Relaxed structures: PbMgSSe

Hydrostatic pressure was applied to PbMgSSe. The atoms and the lattice relaxed at each pressure.

PbMgSSe (Pm), unstable to distortion according to a learned potential, relaxed in rev-vdW-DF2 (VASP) (doubtful):
{"group": "Pm", "cell": {"a": 4.148, "b": 4.118, "c": 11.609, "beta": 90.13}, "sites": [["Mg", "1a", 0.1754, 0, 0.6394], ["Mg", "1a", 0.2481, 0, 0.1276], ["Pb", "1b", 0.7413, 0.5, 0.8688], ["Pb", "1b", 0.7511, 0.5, 0.3809], ["S", "1a", 0.2501, 0, 0.8633], ["S", "1b", 0.8213, 0.5, 0.6245], ["Se", "1a", 0.253, 0, 0.3728], ["Se", "1b", 0.7597, 0.5, 0.1228]]}

PbMgSSe (Pm), unstable to distortion according to a learned potential, relaxed in r2SCAN+rVV10 (VASP):
{"group": "Pm", "cell": {"a": 4.132, "b": 4.091, "c": 11.666, "beta": 90.01}, "sites": [["Mg", "1a", 0.1694, 0, 0.3589], ["Mg", "1a", 0.24, 0, 0.8629], ["Pb", "1b", 0.7477, 0.5, 0.1322], ["Pb", "1b", 0.7531, 0.5, 0.6186], ["S", "1a", 0.2554, 0, 0.1437], ["S", "1b", 0.8176, 0.5, 0.3765], ["Se", "1a", 0.2537, 0, 0.6299], ["Se", "1b", 0.7632, 0.5, 0.8774]]}

PbMgSSe (Pm), at 1 GPa, relaxed in rev-vdW-DF2 (VASP):
{"group": "Pm", "cell": {"a": 4.107, "b": 4.082, "c": 11.553, "beta": 90.33}, "sites": [["Mg", "1a", 0.1861, 0, 0.6296], ["Mg", "1a", 0.251, 0, 0.1054], ["Pb", "1b", 0.7428, 0.5, 0.8684], ["Pb", "1b", 0.7559, 0.5, 0.3819], ["S", "1a", 0.2463, 0, 0.8717], ["S", "1b", 0.8042, 0.5, 0.6282], ["Se", "1a", 0.2587, 0, 0.3901], ["Se", "1b", 0.7549, 0.5, 0.1249]]}

PbMgSSe (Pm), at 2 GPa, relaxed in rev-vdW-DF2 (VASP):
{"group": "Pm", "cell": {"a": 4.078, "b": 4.059, "c": 11.462, "beta": 90.27}, "sites": [["Mg", "1a", 0.1951, 0, 0.6308], ["Mg", "1a", 0.2518, 0, 0.1108], ["Pb", "1b", 0.7433, 0.5, 0.8689], ["Pb", "1b", 0.7536, 0.5, 0.3815], ["S", "1a", 0.2468, 0, 0.8708], ["S", "1b", 0.7992, 0.5, 0.6272], ["Se", "1a", 0.2558, 0, 0.3853], ["Se", "1b", 0.7544, 0.5, 0.1248]]}

PbMgSSe (Pm), at 4 GPa, relaxed in rev-vdW-DF2 (VASP) (doubtful):
{"group": "Pm", "cell": {"a": 4.024, "b": 4.015, "c": 11.35, "beta": 90.16}, "sites": [["Mg", "1a", 0.2144, 0, 0.6314], ["Mg", "1a", 0.2517, 0, 0.1144], ["Pb", "1b", 0.7453, 0.5, 0.8693], ["Pb", "1b", 0.7518, 0.5, 0.3813], ["S", "1a", 0.2478, 0, 0.8701], ["S", "1b", 0.7829, 0.5, 0.6266], ["Se", "1a", 0.2531, 0, 0.3821], ["Se", "1b", 0.7531, 0.5, 0.1249]]}

PbMgSSe (Pm), at 4 GPa, relaxed in r2SCAN+rVV10 (VASP):
{"group": "Pm", "cell": {"a": 4.016, "b": 4.005, "c": 11.316, "beta": 90.18}, "sites": [["Mg", "1a", 0.2093, 0, 0.6312], ["Mg", "1a", 0.2523, 0, 0.1146], ["Pb", "1b", 0.7454, 0.5, 0.8693], ["Pb", "1b", 0.7525, 0.5, 0.3811], ["S", "1a", 0.2475, 0, 0.87], ["S", "1b", 0.7857, 0.5, 0.6265], ["Se", "1a", 0.2538, 0, 0.3826], ["Se", "1b", 0.7534, 0.5, 0.1247]]}
